Relaxed structures: Na3VO3S

In Na3VO3S, one S atom in 4 was replaced by N or Cl. All runs used one cell of 32 atoms, in which the atoms and the lattice relaxed.

Na3VO3S (R3c), relaxed in r2SCAN (VASP):
{"group": "R3c", "cell": {"a": 8.504, "c": 12.122}, "sites": [["Na", "18b", 0.0249, 0.3571, 0.6663], ["O", "18b", 0.1438, 0.4769, 0.8406], ["S", "6a", 0, 0, 0.4011], ["V", "6a", 0, 0, 0.2177]]}

Na3VO3S (R3c), relaxed in PBEsol (VASP):
{"group": "R3c", "cell": {"a": 8.526, "c": 12.161}, "sites": [["Na", "18b", 0.0242, 0.3574, 0.6665], ["O", "18b", 0.0003, 0.1891, 0.174], ["S", "6a", 0, 0, 0.4005], ["V", "6a", 0, 0, 0.2178]]}

N substituting for S in Na3VO3S (R3c), 1 in 4, spin-polarized, relaxed in r2SCAN (VASP):
{"group": "R3", "cell": {"a": 8.468, "c": 23.97}, "sites": [["N", "3a", 0, 0, 0.1902], ["Na", "9b", 0.0085, 0.3181, 0.7495], ["Na", "9b", 0.0156, 0.7047, 0.4984], ["Na", "9b", 0.0283, 0.6734, 0.6686], ["Na", "9b", 0.0644, 0.3946, 0.912], ["O", "9b", 0.0061, 0.8108, 0.0915], ["O", "9b", 0.0138, 0.1969, 0.8388], ["O", "9b", 0.1481, 0.4728, 0.0032], ["O", "9b", 0.1535, 0.6885, 0.2521], ["S", "3a", 0, 0, 0.4513], ["S", "3a", 0, 0, 0.6999], ["S", "3a", 0, 0, 0.9535], ["V", "3a", 0, 0, 0.115], ["V", "3a", 0, 0, 0.3591], ["V", "3a", 0, 0, 0.6066], ["V", "3a", 0, 0, 0.8616]]}

N substituting for S in Na3VO3S (R3c), 1 in 4, spin-polarized, relaxed in PBEsol (VASP):
{"group": "R3", "cell": {"a": 8.494, "c": 24.055}, "sites": [["N", "3a", 0, 0, 0.1893], ["Na", "9b", 0.0071, 0.3175, 0.7499], ["Na", "9b", 0.0141, 0.7042, 0.4987], ["Na", "9b", 0.0302, 0.6747, 0.6684], ["Na", "9b", 0.0665, 0.3956, 0.9119], ["O", "9b", 0.0056, 0.8109, 0.0915], ["O", "9b", 0.0129, 0.1958, 0.8389], ["O", "9b", 0.1498, 0.4726, 0.0032], ["O", "9b", 0.1556, 0.6906, 0.2521], ["S", "3a", 0, 0, 0.451], ["S", "3a", 0, 0, 0.6996], ["S", "3a", 0, 0, 0.9532], ["V", "3a", 0, 0, 0.115], ["V", "3a", 0, 0, 0.3591], ["V", "3a", 0, 0, 0.6067], ["V", "3a", 0, 0, 0.8616]]}

Cl substituting for S in Na3VO3S (R3c), 1 in 4, spin-polarized, relaxed in r2SCAN (VASP):
{"group": "R3", "cell": {"a": 8.544, "c": 24.054}, "sites": [["Cl", "3a", 0, 0, 0.2041], ["Na", "9b", 0.0014, 0.6878, 0.0008], ["Na", "9b", 0.0073, 0.3153, 0.7491], ["Na", "9b", 0.0127, 0.7014, 0.4972], ["Na", "9b", 0.0164, 0.3491, 0.9182], ["O", "9b", 0.0023, 0.1898, 0.336], ["O", "9b", 0.0038, 0.8057, 0.0878], ["O", "9b", 0.0101, 0.1944, 0.838], ["O", "9b", 0.1453, 0.6696, 0.2525], ["S", "3a", 0, 0, 0.4507], ["S", "3a", 0, 0, 0.6998], ["S", "3a", 0, 0, 0.9524], ["V", "3a", 0, 0, 0.1066], ["V", "3a", 0, 0, 0.3585], ["V", "3a", 0, 0, 0.6077], ["V", "3a", 0, 0, 0.86]]}

Cl substituting for S in Na3VO3S (R3c), 1 in 4, spin-polarized, relaxed in PBEsol (VASP):
{"group": "R3", "cell": {"a": 8.573, "c": 24.085}, "sites": [["Cl", "3a", 0, 0, 0.7965], ["Na", "9b", 0.0014, 0.3211, 0.7481], ["Na", "9b", 0.0212, 0.668, 0.6659], ["Na", "9b", 0.0243, 0.3523, 0.9178], ["Na", "9b", 0.0371, 0.681, 0.1694], ["O", "9b", 0.003, 0.8126, 0.414], ["O", "9b", 0.143, 0.6718, 0.5784], ["O", "9b", 0.1454, 0.4779, 0.331], ["O", "9b", 0.1498, 0.4719, 0.8289], ["S", "3a", 0, 0, 0.0477], ["S", "3a", 0, 0, 0.2999], ["S", "3a", 0, 0, 0.5498], ["V", "3a", 0, 0, 0.1402], ["V", "3a", 0, 0, 0.3921], ["V", "3a", 0, 0, 0.642], ["V", "3a", 0, 0, 0.8923]]}
